Relaxed structures: HfZrCS

In HfZrCS, every S atom was replaced by O or Se. Each began in the structure of HfZrCS, and the atoms and the lattice relaxed within its symmetry.

HfZrCS (R3m), relaxed in vdW-DF-cx (VASP):
{"group": "R3m", "cell": {"a": 3.36, "c": 18.241}, "sites": [["C", "3a", 0, 0, 0.3953], ["Hf", "3a", 0, 0, 0.9997], ["S", "3a", 0, 0, 0.5684], ["Zr", "3a", 0, 0, 0.8018]]}

HfZrCS (R3m), relaxed in GAM (VASP):
{"group": "R3m", "cell": {"a": 3.378, "c": 18.37}, "sites": [["C", "3a", 0, 0, 0.6057], ["Hf", "3a", 0, 0, 0.9989], ["S", "3a", 0, 0, 0.4313], ["Zr", "3a", 0, 0, 0.1989]]}

HfZrCS (R3m), relaxed in HSE06 (our DFT code):
{"group": "R3m", "cell": {"a": 3.376, "c": 18.268}, "sites": [["C", "3a", 0, 0, 0.605], ["Hf", "3a", 0, 0, 0.9997], ["S", "3a", 0, 0, 0.4319], ["Zr", "3a", 0, 0, 0.1983]]}

HfZrCS (R3m), relaxed in HSEsol+SOC (our DFT code):
{"group": "R3m", "cell": {"a": 3.352, "c": 18.139}, "sites": [["C", "3a", 0, 0, 0.3952], ["Hf", "3a", 0, 0, 0], ["S", "3a", 0, 0, 0.5681], ["Zr", "3a", 0, 0, 0.8019]]}

HfZrCO (R3m), relaxed in PBEsol (our DFT code):
{"group": "R3m", "cell": {"a": 3.183, "c": 16.833}, "sites": [["C", "3a", 0, 0, 0.3953], ["Hf", "3a", 0, 0, 0.9912], ["O", "3a", 0, 0, 0.5703], ["Zr", "3a", 0, 0, 0.8084]]}

HfZrCO (R3m), relaxed in vdW-DF-cx (VASP):
{"group": "R3m", "cell": {"a": 3.188, "c": 16.87}, "sites": [["C", "3a", 0, 0, 0.6051], ["Hf", "3a", 0, 0, 0.009], ["O", "3a", 0, 0, 0.4291], ["Zr", "3a", 0, 0, 0.1917]]}

HfZrCO (R3m), relaxed in GAM (VASP):
{"group": "R3m", "cell": {"a": 3.213, "c": 17.025}, "sites": [["C", "3a", 0, 0, 0.3938], ["Hf", "3a", 0, 0, 0.9933], ["O", "3a", 0, 0, 0.5711], ["Zr", "3a", 0, 0, 0.8071]]}

HfZrCO (R3m), relaxed in r2SCAN (our DFT code):
{"group": "R3m", "cell": {"a": 3.207, "c": 16.947}, "sites": [["C", "3a", 0, 0, 0.6059], ["Hf", "3a", 0, 0, 0.0083], ["O", "3a", 0, 0, 0.4288], ["Zr", "3a", 0, 0, 0.1919]]}

HfZrCO (R3m), relaxed in HSE06 (our DFT code):
{"group": "R3m", "cell": {"a": 3.202, "c": 16.898}, "sites": [["C", "3a", 0, 0, 0.3946], ["Hf", "3a", 0, 0, 0.9918], ["O", "3a", 0, 0, 0.5709], ["Zr", "3a", 0, 0, 0.8078]]}

HfZrCO (R3m), relaxed in HSEsol+SOC (our DFT code):
{"group": "R3m", "cell": {"a": 3.179, "c": 16.763}, "sites": [["C", "3a", 0, 0, 0.6053], ["Hf", "3a", 0, 0, 0.0085], ["O", "3a", 0, 0, 0.4293], ["Zr", "3a", 0, 0, 0.1918]]}

HfZrCSe (R3m), relaxed in PBEsol (our DFT code):
{"group": "R3m", "cell": {"a": 3.402, "c": 18.782}, "sites": [["C", "3a", 0, 0, 0.6043], ["Hf", "3a", 0, 0, 0.997], ["Se", "3a", 0, 0, 0.4322], ["Zr", "3a", 0, 0, 0.2013]]}

HfZrCSe (R3m), relaxed in vdW-DF-cx (VASP):
{"group": "R3m", "cell": {"a": 3.412, "c": 18.844}, "sites": [["C", "3a", 0, 0, 0.6046], ["Hf", "3a", 0, 0, 0.9969], ["Se", "3a", 0, 0, 0.4319], ["Zr", "3a", 0, 0, 0.2014]]}

HfZrCSe (R3m), relaxed in GAM (VASP):
{"group": "R3m", "cell": {"a": 3.429, "c": 19.1}, "sites": [["C", "3a", 0, 0, 0.3949], ["Hf", "3a", 0, 0, 0.0046], ["Se", "3a", 0, 0, 0.5681], ["Zr", "3a", 0, 0, 0.7976]]}

HfZrCSe (R3m), relaxed in r2SCAN (our DFT code):
{"group": "R3m", "cell": {"a": 3.441, "c": 18.903}, "sites": [["C", "3a", 0, 0, 0.6054], ["Hf", "3a", 0, 0, 0.9964], ["Se", "3a", 0, 0, 0.4317], ["Zr", "3a", 0, 0, 0.2013]]}

HfZrCSe (R3m), relaxed in HSE06 (our DFT code):
{"group": "R3m", "cell": {"a": 3.427, "c": 18.85}, "sites": [["C", "3a", 0, 0, 0.3952], ["Hf", "3a", 0, 0, 0.0035], ["Se", "3a", 0, 0, 0.5678], ["Zr", "3a", 0, 0, 0.7986]]}

HfZrCSe (R3m), relaxed in HSEsol+SOC (our DFT code):
{"group": "R3m", "cell": {"a": 3.402, "c": 18.713}, "sites": [["C", "3a", 0, 0, 0.3953], ["Hf", "3a", 0, 0, 0.0032], ["Se", "3a", 0, 0, 0.5679], ["Zr", "3a", 0, 0, 0.7988]]}

HfZrCSe (R3m), held on the lattice of HfZrCS, relaxed in PBEsol (our DFT code):
{"group": "R3m", "cell": {"a": 3.352, "c": 18.18}, "sites": [["C", "3a", 0, 0, 0.6042], ["Hf", "3a", 0, 0, 0.9979], ["Se", "3a", 0, 0, 0.4322], ["Zr", "3a", 0, 0, 0.2005]]}

HfZrCSe (R3m), held on the lattice of HfZrCS, relaxed in vdW-DF-cx (VASP):
{"group": "R3m", "cell": {"a": 3.36, "c": 18.241}, "sites": [["C", "3a", 0, 0, 0.6044], ["Hf", "3a", 0, 0, 0.9977], ["Se", "3a", 0, 0, 0.4321], ["Zr", "3a", 0, 0, 0.2006]]}

HfZrCSe (R3m), held on the lattice of HfZrCS, relaxed in GAM (VASP):
{"group": "R3m", "cell": {"a": 3.378, "c": 18.37}, "sites": [["C", "3a", 0, 0, 0.6049], ["Hf", "3a", 0, 0, 0.9965], ["Se", "3a", 0, 0, 0.432], ["Zr", "3a", 0, 0, 0.2014]]}

HfZrCSe (R3m), held on the lattice of HfZrCS, relaxed in r2SCAN (our DFT code):
{"group": "R3m", "cell": {"a": 3.388, "c": 18.326}, "sites": [["C", "3a", 0, 0, 0.3948], ["Hf", "3a", 0, 0, 0.0028], ["Se", "3a", 0, 0, 0.5682], ["Zr", "3a", 0, 0, 0.7995]]}

HfZrCSe (R3m), held on the lattice of HfZrCS, relaxed in HSE06 (our DFT code):
{"group": "R3m", "cell": {"a": 3.376, "c": 18.269}, "sites": [["C", "3a", 0, 0, 0.6046], ["Hf", "3a", 0, 0, 0.9973], ["Se", "3a", 0, 0, 0.4323], ["Zr", "3a", 0, 0, 0.2006]]}

HfZrCSe (R3m), held on the lattice of HfZrCS, relaxed in HSEsol+SOC (our DFT code):
{"group": "R3m", "cell": {"a": 3.352, "c": 18.139}, "sites": [["C", "3a", 0, 0, 0.3955], ["Hf", "3a", 0, 0, 0.0024], ["Se", "3a", 0, 0, 0.5678], ["Zr", "3a", 0, 0, 0.7996]]}
